Computed properties of La3LuO6 (Cm)

This crystal was modelled from La3YO6 (Cm; itself made from La2O3 by substitution) by replacing Y by Lu.

Structure relaxed by PBE in the program VASP. Also run on that structure: the hybrid HSEsol (VASP). Relaxed separately: the machine-learned potential MACE-MPA-0.

Computing times, on virtual CPUs of a shared server
Method | k-points | One run
PBE (VASP) | 6×4×6 | 3.4 min on 4 CPUs
HSEsol (VASP) | 4×3×4 | 19 min on 16 CPUs
MACE-MPA-0 | n/a | under 1 s on 1 CPU
One run is the wall time to compute the 10-atom cell from scratch, at fixed geometry with those k-points, plus any analysis of its bands, orbitals and charges, which differs between methods.

PBE (VASP): With the Lu_3 pseudopotential, Lu's bonds to O and F come out up to about 1% shorter than in all-electron runs with the same functional, and volumes up to 4% smaller. In PBE, the conduction edge lies off the points of symmetry and was only roughly located, which at times puts the electron mass 10% or more off.

Monoclinic, Cm (No. 8), with a = 13.681 Å, b = 3.938 Å, c = 6.552 Å, β = 116.4°
O 2a (0.8320, 0, 0.475), 2a (0.1833, 0, 0.514), 2a (0.9933, 0, 0.015), 2a (0.3271, 0, 0.013), 2a (0.6811, 0, 0.010), 2a (0.5122, 0, 0.519)
Lu 2a (0.8594, 0, 0.176)
La 2a (0.6150, 0, 0.293), 2a (0.3763, 0, 0.697), 2a (0.1202, 0, 0.790)

La has 7 O at 2.33 to 2.80 Å; Lu has 5 O at 2.15 to 2.49 Å.

Property | PBE | HSEsol | MACE-MPA-0
Band gap (eV) | 3.91 | 5.31 | n/a
Formation energy (eV/atom) | −3.458 | n/a | −3.607
Volume per atom (Å³) | 15.81 | n/a | 15.82
Harmonic-mean electron mass (m_e) | 1.844 | n/a | n/a

In PBE the gap is nearly direct; the valence edge is mainly O p; the conduction edge is mainly La d and La f. In Quantum ESPRESSO, PBE gives a harmonic-mean electron mass of 2.047 m_e.

At 0 K, MACE-MPA-0 finds it unstable against strain.